Relaxed structures: Fe3Ge

Biaxial strain was applied to Fe3Ge in the (001) plane. Positive strain is tensile. The atoms and the rest of the lattice relaxed, so that the only stress is the imposed one.

Fe3Ge (Pm-3m), spin-polarized, relaxed in BLYP (VASP):
{"group": "Pm-3m", "cell": {"a": 3.703}, "sites": [["Fe", "3c", 0, 0.5, 0.5], ["Ge", "1a", 0, 0, 0]]}

Fe3Ge (Pm-3m), spin-polarized, relaxed in mBEEF (VASP):
{"group": "Pm-3m", "cell": {"a": 3.632}, "sites": [["Fe", "3c", 0, 0.5, 0.5], ["Ge", "1a", 0, 0, 0]]}

Fe3Ge (Pm-3m), -1.6% biaxial strain in the (001) plane, spin-polarized, relaxed in r2SCAN (our DFT code):
{"group": "P4/mmm", "cell": {"a": 3.607, "c": 3.737}, "sites": [["Fe", "1c", 0.5, 0.5, 0], ["Fe", "2e", 0, 0.5, 0.5], ["Ge", "1a", 0, 0, 0]]}

Fe3Ge (Pm-3m), -1.6% biaxial strain in the (001) plane, spin-polarized, relaxed in PBEsol (our DFT code):
{"group": "P4/mmm", "cell": {"a": 3.525, "c": 3.662}, "sites": [["Fe", "1c", 0.5, 0.5, 0], ["Fe", "2e", 0, 0.5, 0.5], ["Ge", "1a", 0, 0, 0]]}

Fe3Ge (Pm-3m), -1.6% biaxial strain in the (001) plane, spin-polarized, relaxed in BLYP (VASP):
{"group": "P4/mmm", "cell": {"a": 3.644, "c": 3.778}, "sites": [["Fe", "1c", 0.5, 0.5, 0], ["Fe", "2e", 0, 0.5, 0.5], ["Ge", "1a", 0, 0, 0]]}

Fe3Ge (Pm-3m), -1.6% biaxial strain in the (001) plane, spin-polarized, relaxed in mBEEF (VASP):
{"group": "P4/mmm", "cell": {"a": 3.574, "c": 3.706}, "sites": [["Fe", "1c", 0.5, 0.5, 0], ["Fe", "2e", 0, 0.5, 0.5], ["Ge", "1a", 0, 0, 0]]}

Fe3Ge (Pm-3m), -1.6% biaxial strain in the (001) plane, spin-polarized, relaxed in HSE06 (our DFT code):
{"group": "P4/mmm", "cell": {"a": 3.654, "c": 3.827}, "sites": [["Fe", "1c", 0.5, 0.5, 0], ["Fe", "2e", 0, 0.5, 0.5], ["Ge", "1a", 0, 0, 0]]}

Fe3Ge (Pm-3m), -0.8% biaxial strain in the (001) plane, spin-polarized, relaxed in r2SCAN (our DFT code):
{"group": "P4/mmm", "cell": {"a": 3.637, "c": 3.702}, "sites": [["Fe", "1c", 0.5, 0.5, 0], ["Fe", "2e", 0, 0.5, 0.5], ["Ge", "1a", 0, 0, 0]]}

Fe3Ge (Pm-3m), -0.8% biaxial strain in the (001) plane, spin-polarized, relaxed in PBEsol (our DFT code):
{"group": "P4/mmm", "cell": {"a": 3.554, "c": 3.624}, "sites": [["Fe", "1c", 0.5, 0.5, 0], ["Fe", "2e", 0, 0.5, 0.5], ["Ge", "1a", 0, 0, 0]]}

Fe3Ge (Pm-3m), -0.8% biaxial strain in the (001) plane, spin-polarized, relaxed in BLYP (VASP):
{"group": "P4/mmm", "cell": {"a": 3.673, "c": 3.741}, "sites": [["Fe", "1c", 0.5, 0.5, 0], ["Fe", "2e", 0, 0.5, 0.5], ["Ge", "1a", 0, 0, 0]]}

Fe3Ge (Pm-3m), -0.8% biaxial strain in the (001) plane, spin-polarized, relaxed in mBEEF (VASP):
{"group": "P4/mmm", "cell": {"a": 3.603, "c": 3.671}, "sites": [["Fe", "1c", 0.5, 0.5, 0], ["Fe", "2e", 0, 0.5, 0.5], ["Ge", "1a", 0, 0, 0]]}

Fe3Ge (Pm-3m), -0.8% biaxial strain in the (001) plane, spin-polarized, relaxed in HSE06 (our DFT code):
{"group": "P4/mmm", "cell": {"a": 3.684, "c": 3.773}, "sites": [["Fe", "1c", 0.5, 0.5, 0], ["Fe", "2e", 0, 0.5, 0.5], ["Ge", "1a", 0, 0, 0]]}

Fe3Ge (Pm-3m), +0.8% biaxial strain in the (001) plane, spin-polarized, relaxed in r2SCAN (our DFT code):
{"group": "P4/mmm", "cell": {"a": 3.695, "c": 3.628}, "sites": [["Fe", "1c", 0.5, 0.5, 0], ["Fe", "2e", 0, 0.5, 0.5], ["Ge", "1a", 0, 0, 0]]}

Fe3Ge (Pm-3m), +0.8% biaxial strain in the (001) plane, spin-polarized, relaxed in PBEsol (our DFT code):
{"group": "P4/mmm", "cell": {"a": 3.611, "c": 3.539}, "sites": [["Fe", "1c", 0.5, 0.5, 0], ["Fe", "2e", 0, 0.5, 0.5], ["Ge", "1a", 0, 0, 0]]}

Fe3Ge (Pm-3m), +0.8% biaxial strain in the (001) plane, spin-polarized, relaxed in BLYP (VASP):
{"group": "P4/mmm", "cell": {"a": 3.733, "c": 3.663}, "sites": [["Fe", "1c", 0.5, 0.5, 0], ["Fe", "2e", 0, 0.5, 0.5], ["Ge", "1a", 0, 0, 0]]}

Fe3Ge (Pm-3m), +0.8% biaxial strain in the (001) plane, spin-polarized, relaxed in mBEEF (VASP):
{"group": "P4/mmm", "cell": {"a": 3.661, "c": 3.59}, "sites": [["Fe", "1c", 0.5, 0.5, 0], ["Fe", "2e", 0, 0.5, 0.5], ["Ge", "1a", 0, 0, 0]]}

Fe3Ge (Pm-3m), +0.8% biaxial strain in the (001) plane, spin-polarized, relaxed in HSE06 (our DFT code):
{"group": "P4/mmm", "cell": {"a": 3.743, "c": 3.67}, "sites": [["Fe", "1c", 0.5, 0.5, 0], ["Fe", "2e", 0, 0.5, 0.5], ["Ge", "1a", 0, 0, 0]]}

Fe3Ge (Pm-3m), +1.6% biaxial strain in the (001) plane, spin-polarized, relaxed in r2SCAN (our DFT code):
{"group": "P4/mmm", "cell": {"a": 3.725, "c": 3.586}, "sites": [["Fe", "1c", 0.5, 0.5, 0], ["Fe", "2e", 0, 0.5, 0.5], ["Ge", "1a", 0, 0, 0]]}

Fe3Ge (Pm-3m), +1.6% biaxial strain in the (001) plane, spin-polarized, relaxed in PBEsol (our DFT code):
{"group": "P4/mmm", "cell": {"a": 3.64, "c": 3.493}, "sites": [["Fe", "1c", 0.5, 0.5, 0], ["Fe", "2e", 0, 0.5, 0.5], ["Ge", "1a", 0, 0, 0]]}

Fe3Ge (Pm-3m), +1.6% biaxial strain in the (001) plane, spin-polarized, relaxed in BLYP (VASP):
{"group": "P4/mmm", "cell": {"a": 3.762, "c": 3.62}, "sites": [["Fe", "1c", 0.5, 0.5, 0], ["Fe", "2e", 0, 0.5, 0.5], ["Ge", "1a", 0, 0, 0]]}

Fe3Ge (Pm-3m), +1.6% biaxial strain in the (001) plane, spin-polarized, relaxed in mBEEF (VASP):
{"group": "P4/mmm", "cell": {"a": 3.69, "c": 3.554}, "sites": [["Fe", "1c", 0.5, 0.5, 0], ["Fe", "2e", 0, 0.5, 0.5], ["Ge", "1a", 0, 0, 0]]}

Fe3Ge (Pm-3m), +1.6% biaxial strain in the (001) plane, spin-polarized, relaxed in HSE06 (our DFT code):
{"group": "P4/mmm", "cell": {"a": 3.773, "c": 3.629}, "sites": [["Fe", "1c", 0.5, 0.5, 0], ["Fe", "2e", 0, 0.5, 0.5], ["Ge", "1a", 0, 0, 0]]}

Fe3Ge (Pm-3m), +1.6% biaxial strain in the (001) plane, other dimensions held, spin-polarized, relaxed in r2SCAN (our DFT code):
{"group": "P4/mmm", "cell": {"a": 3.725, "c": 3.666}, "sites": [["Fe", "1c", 0.5, 0.5, 0], ["Fe", "2e", 0, 0.5, 0.5], ["Ge", "1a", 0, 0, 0]]}

Fe3Ge (Pm-3m), +1.6% biaxial strain in the (001) plane, other dimensions held, spin-polarized, relaxed in PBEsol (our DFT code):
{"group": "P4/mmm", "cell": {"a": 3.64, "c": 3.583}, "sites": [["Fe", "1c", 0.5, 0.5, 0], ["Fe", "2e", 0, 0.5, 0.5], ["Ge", "1a", 0, 0, 0]]}

Fe3Ge (Pm-3m), +1.6% biaxial strain in the (001) plane, other dimensions held, spin-polarized, relaxed in BLYP (VASP):
{"group": "P4/mmm", "cell": {"a": 3.762, "c": 3.703}, "sites": [["Fe", "1c", 0.5, 0.5, 0], ["Fe", "2e", 0, 0.5, 0.5], ["Ge", "1a", 0, 0, 0]]}

Fe3Ge (Pm-3m), +1.6% biaxial strain in the (001) plane, other dimensions held, spin-polarized, relaxed in mBEEF (VASP):
{"group": "P4/mmm", "cell": {"a": 3.69, "c": 3.632}, "sites": [["Fe", "1c", 0.5, 0.5, 0], ["Fe", "2e", 0, 0.5, 0.5], ["Ge", "1a", 0, 0, 0]]}

Fe3Ge (Pm-3m), +1.6% biaxial strain in the (001) plane, other dimensions held, spin-polarized, relaxed in HSE06 (our DFT code):
{"group": "P4/mmm", "cell": {"a": 3.773, "c": 3.713}, "sites": [["Fe", "1c", 0.5, 0.5, 0], ["Fe", "2e", 0, 0.5, 0.5], ["Ge", "1a", 0, 0, 0]]}
